Computed properties of Hf5SiN8 (Pm)

This crystal was modelled from Ge5SiN8 (Pm; itself made from Ge3N4 by substitution) by replacing Ge by Hf.

How was it computed?
We optimised the atoms and lattice with plane-wave PBE in GPAW, keeping the symmetry. We then ran the hybrid HSEsol (VASP) and mBJ (VASP) on the result. For comparison we relaxed it with the machine-learned potential PET-OMat-S.

Computing times, on virtual CPUs of a shared server
Method | k-points | One run
PBE (GPAW) | 4×8×4 | 5.5 min on 8 CPUs
mBJ (VASP) | 4×8×4 | not given
HSEsol (VASP) | 2×5×2 | not given
PET-OMat-S | n/a | under 1 s on 1 CPU
One run is the wall time to compute the 14-atom cell from scratch, at fixed geometry with those k-points, plus any analysis of its bands, orbitals and charges, which differs between methods.

Where are the atoms?
data_Hf5SiN8
_symmetry_space_group_name_H-M 'Pm'
_symmetry_Int_Tables_number 6
_cell_length_a 8.058
_cell_length_b 3.462
_cell_length_c 8.624
_cell_angle_alpha 90
_cell_angle_beta 117.18
_cell_angle_gamma 90
loop_
_atom_site_label
_atom_site_fract_x
_atom_site_fract_y
_atom_site_fract_z
N1 0.2637 0 0.6562
N2 0.7145 0.5 0.3441
N3 0.3312 0 0.9942
N4 0.3807 0.5 0.3542
N5 0.0185 0.5 0.745
N6 0.0186 0 0.2582
N7 0.6328 0.5 0.989
N8 0.6276 0 0.655
Si1 0.1402 0 0.7773
Hf1 0.4428 0.5 0.1434
Hf2 0.7214 0.5 0.5838
Hf3 0.2977 0 0.4305
Hf4 0.5357 0 0.8467
Hf5 0.8746 0.5 0.2222

Si has 4 N at 1.74 to 1.95 Å.

What does the calculation predict?
Method | Band gap (eV) | Formation energy (eV/atom) | Volume per atom (Å³)
PBE | 1.80 | −1.291 | 15.29
HSEsol | 2.88 | n/a | n/a
PET-OMat-S | n/a | −1.449 | 15.13
mBJ | 2.78 | n/a | n/a

In PBE the gap is indirect; the valence edge is mainly N p.

What is known of its stability?
At 0 K, PET-OMat-S finds it unstable against strain.